Relaxed structures: Pb3S2I2

The outermost plane of Pb on both faces of a (110) film of Pb3S2I2 was replaced by Ge, Sr or Sn. The film has 21 atoms in its cell. They relaxed, at the in-plane lattice that an earlier step gave it.

A (110) film of Pb3S2I2, about 12 Å thick (on the ordered crystal's own axes), relaxed in PBEsol:
21
Lattice="8.1744 -0.0373 0 -1.0433 7.1707 0 0 0 24.1989" pbc="T T F"
S 6.949 1.158 6.79
Pb 0.769 2.849 7.176
I 4.154 4.555 7.769
Pb 6.776 6.133 8.118
I 2.589 0.624 8.235
Pb 5.66 2.03 9.051
S -0.229 3.578 9.578
S 6.217 7.098 10.624
Pb 1.246 1.648 11.103
I 4.312 3.213 11.947
Pb 7.142 4.698 12.099
I 1.798 6.221 12.252
Pb 5.908 0.615 13.096
S -0.106 2.336 13.574
S 6.339 5.855 14.621
Pb 1.494 0.232 15.148
I 4.565 1.639 15.964
Pb 7.509 3.263 16.081
I 1.956 4.878 16.43
Pb 5.341 6.584 17.023
S 0.205 1.105 17.408

A (110) film of Pb3S2I2, about 12 Å thick (on the ordered crystal's own axes), with Ge for the outermost Pb, relaxed in PBEsol:
21
Lattice="8.1744 -0.0373 0 -1.0433 7.1707 0 0 0 23.6184" pbc="T T F"
S 6.493 1.141 6.696
Ge -0.072 2.786 6.975
I 2.112 1.014 7.595
I 3.913 4.612 7.907
Pb 6.569 6.071 7.874
Pb 5.225 1.908 9.015
S 7.536 3.414 9.246
S 6.15 7.092 10.385
Pb 1.138 1.671 10.642
I 1.805 6.251 11.569
Pb 7.142 4.698 11.809
I 4.306 3.183 12.049
Pb 6.016 0.592 12.976
S -0.039 2.341 13.233
S 6.748 5.982 14.373
Pb 1.929 0.355 14.604
Pb -0.459 3.362 15.744
I 2.197 4.821 15.712
I 5.042 1.248 16.023
Ge 6.183 6.647 16.644
S 0.661 1.121 16.922

A (110) film of Pb3S2I2, about 12 Å thick (on the ordered crystal's own axes), with Sr for the outermost Pb, relaxed in PBEsol:
21
Lattice="8.1744 -0.0373 0 -1.0433 7.1707 0 0 0 23.6184" pbc="T T F"
I 5.352 4.505 6.636
S 0.615 1.447 6.659
Sr 2.732 2.967 7.88
Pb -0.262 6.31 7.937
Pb 6.894 2.124 8.376
I 3.644 0.05 8.98
S 0.579 3.633 9.678
S 7.77 -0.002 10.282
I 4.402 3.537 10.725
Pb 1.489 1.689 11.475
Pb 7.142 4.698 11.809
Pb 5.665 0.574 12.143
I 1.709 5.897 12.894
S 7.559 2.227 13.336
S 5.531 5.8 13.94
I 3.509 2.212 14.638
Pb 0.26 0.138 15.242
Pb 6.373 3.123 15.682
Sr 3.378 6.466 15.739
S 6.539 0.816 16.96
I 0.759 4.928 16.982

A (110) film of Pb3S2I2, about 12 Å thick (on the ordered crystal's own axes), with Sn for the outermost Pb, relaxed in PBEsol:
21
Lattice="8.1744 -0.0373 0 -1.0433 7.1707 0 0 0 23.6184" pbc="T T F"
S 6.45 1.093 6.634
Sn 0.088 2.842 6.825
I 2.19 0.844 7.622
I 3.871 4.57 7.858
Pb 6.515 6.083 7.862
Pb 5.275 1.918 8.981
S 7.58 3.436 9.256
S 6.142 7.096 10.391
Pb 1.152 1.661 10.657
I 1.809 6.245 11.605
Pb 7.142 4.698 11.809
I 4.301 3.188 12.014
Pb 6.002 0.601 12.962
S -0.031 2.337 13.228
S 6.705 5.96 14.363
Pb 1.878 0.345 14.637
Pb -0.404 3.35 15.756
I 2.239 4.864 15.761
I 4.964 1.419 15.996
Sn 6.023 6.591 16.794
S 0.704 1.17 16.984
